Trigonal Pd9AlSn2 from first principles

This crystal was derived from Pd3Sn (Pm-3m) by replacing 33.3% of the Sn by Al in an ordered pattern.

The geometry is from r2SCAN (our DFT code, 500 eV cutoff) under symmetry constraints. Values from the hybrid HSE06 (our DFT code), PBEsol (our DFT code) and the machine-learned potential PET-OMAD-S follow a separate relaxation.

Computing times, on virtual CPUs of a shared AMD EPYC server
Method | k-points | One run
r2SCAN (our DFT code) | 6×6×4 | 52 s on 1 CPU
r2SCAN (VASP) | 6×6×4 | not given
PBEsol (our DFT code) | 6×6×4 | 23 s on 1 CPU
SCAN (VASP) | 6×6×4 | not given
TM (VASP) | 6×6×4 | not given
HSE06 (our DFT code) | 6×6×4 | 52 s on 6 CPUs
PET-OMAD-S | n/a | under 1 s on 1 CPU
One run is the wall time to compute the 12-atom cell from scratch, at fixed geometry with those k-points, plus any analysis of its bands, orbitals and charges, which differs between methods.

HSE06 tends to make a metal's bands too wide and its moments too large, so a GGA is often nearer to measurement. The density of states is a broadened average over interpolated bands, and can be 20% or more from the value at the Fermi level itself.

The crystal is trigonal (P-3m1). Its primitive cell in POSCAR format:
Pd9AlSn2
1.0
-3.961 3.961 0
-3.961 0 3.961
3.9606 3.9606 3.9606
Pd Al Sn
9 1 2
Direct
0.1645 0.1645 0.3278
0.5 0.5 0
0.8355 0.8355 0.6722
0.6709 0.1645 0.3278
0 0.5 0
0.3291 0.8355 0.6722
0.1645 0.6709 0.3278
0.5 0 0
0.8355 0.3291 0.6722
0 0 0
0.3333 0.3333 0.6656
0.6667 0.6667 0.3344

At 0 K, r2SCAN finds no imaginary vibration at the zone centre. Its r2SCAN energy of mixing from Pd3Sn and Pd3Al in the Pm-3m structure is +11 meV/atom.

Property | r2SCAN | HSE06 | PBEsol | PET-OMAD-S
Formation energy (eV/atom) | −0.530 | −0.699 | −0.562 | −0.579
Volume per atom (Å³) | 15.53 | 15.51 | 15.23 | 15.19
Bulk modulus (GPa) | n/a | 167 | 184 | 164
Density of states within 0.4 eV of E_F (states/eV per atom) | 0.58 | 0.39 | 0.61 | n/a
Shear modulus (GPa) | n/a | 56 | 59 | 61
Debye temperature from elasticity (K) | n/a | 304 | 310 | 315

It has no band gap in r2SCAN, and the states at the Fermi level are mainly Pd d. It has none in HSE06 either.